Monoclinic In6P5As from first principles

The starting structure is that of InP (F-43m), with 1/6 of the P replaced by As in one ordered arrangement.

HSE06: hybrid DFT (our DFT code), gave the structure
r2SCAN: meta-GGA DFT (our DFT code), relaxed for itself
SevenNet-l3i5: machine-learned potential, relaxed for itself

Computing times, on virtual CPUs of a shared AMD EPYC server
Method | k-points | One run
HSE06 (our DFT code) | 5×5×3 | 80 s on 4 CPUs
HSE06 (VASP) | 3×3×2 | not given
r2SCAN (our DFT code) | 5×5×3 | 96 s on 1 CPU
r2SCAN+D3(BJ)-ATM (our DFT code) | 5×5×3 | 58 s on 1 CPU
r2SCAN-L (VASP) | 5×5×3 | not given
HISS (our DFT code) | 3×3×2 | 2.1 min on 1 CPU
SevenNet-l3i5 | n/a | under 1 s on 1 CPU
One run is the wall time to compute the 12-atom cell from scratch, at fixed geometry with those k-points, plus any analysis of its bands, orbitals and charges, which differs between methods. Semilocal runs correct the energies, forces and stresses of HSE06 (VASP) and HISS (our DFT code) for a coarse k-mesh, and a single run's time leaves them out.

The formation energy's elemental references include orthorhombic P.

Property | HSE06 | r2SCAN | SevenNet-l3i5
Band gap (eV) | 1.19 | 0.86 | n/a
Formation energy (eV/atom) | −0.337 | −0.377 | −0.227
Volume per atom (Å³) | 26.13 | 26.19 | 26.95
Bulk modulus (GPa) | n/a | n/a | 60

In HSE06 the gap is direct; the valence edge is mainly P p; the conduction edge is mainly In s and P s. Local-orbital LDA in the program CP2K disagrees on the band gap, giving 0.18 eV. PBEsol in our DFT code disagrees on the band gap, giving 0.40 eV.

At 0 K, PBEsol in our DFT code finds no imaginary vibration at the zone centre.

The crystal is monoclinic (C2). Its primitive cell in extended XYZ format, in Å:
12
Lattice="6.6358 -2.966 -0.0006 6.6358 2.966 -0.0006 -2.6551 0 7.9664" pbc="T T T"
P 6.64 0.495 6.623
P 3.976 0.495 1.342
P 7.966 0.497 2.672
P 5.308 -2.473 3.983
P 2.65 0.497 5.293
As 6.636 -2.476 -0.001
In 0.669 -0.979 4.645
In 4.651 -0.959 5.935
In 1.949 1.937 7.285
In 8.667 1.937 0.68
In 5.965 -0.959 2.031
In 9.948 -0.979 3.32